Relaxed structures: MoCoSi

The amount of Al in MoCoSi was varied, by putting it in place of one Si atom in cells of 24 and 12 atoms. In each cell the atoms and the lattice relaxed.

Al substituting for Si in MoCoSi (F-43m), 12.5% Al, spin-polarized, relaxed in PBE (Quantum ESPRESSO):
{"group": "F-43m", "cell": {"a": 11.111}, "sites": [["Al", "4a", 0, 0, 0], ["Co", "16e", 0.1245, 0.1245, 0.6245], ["Co", "16e", 0.1282, 0.1282, 0.1282], ["Mo", "4c", 0.25, 0.25, 0.25], ["Mo", "4d", 0.25, 0.25, 0.75], ["Mo", "24f", 0, 0, 0.2506], ["Si", "4b", 0, 0, 0.5], ["Si", "24g", 0.0008, 0.25, 0.75]]}

Al substituting for Si in MoCoSi (F-43m), 25% Al, spin-polarized, relaxed in PBE (Quantum ESPRESSO):
{"group": "P-43m", "cell": {"a": 5.566}, "sites": [["Al", "1a", 0, 0, 0], ["Co", "4e", 0.2563, 0.2563, 0.2563], ["Mo", "1b", 0.5, 0.5, 0.5], ["Mo", "3d", 0, 0, 0.5], ["Si", "3c", 0, 0.5, 0.5]]}
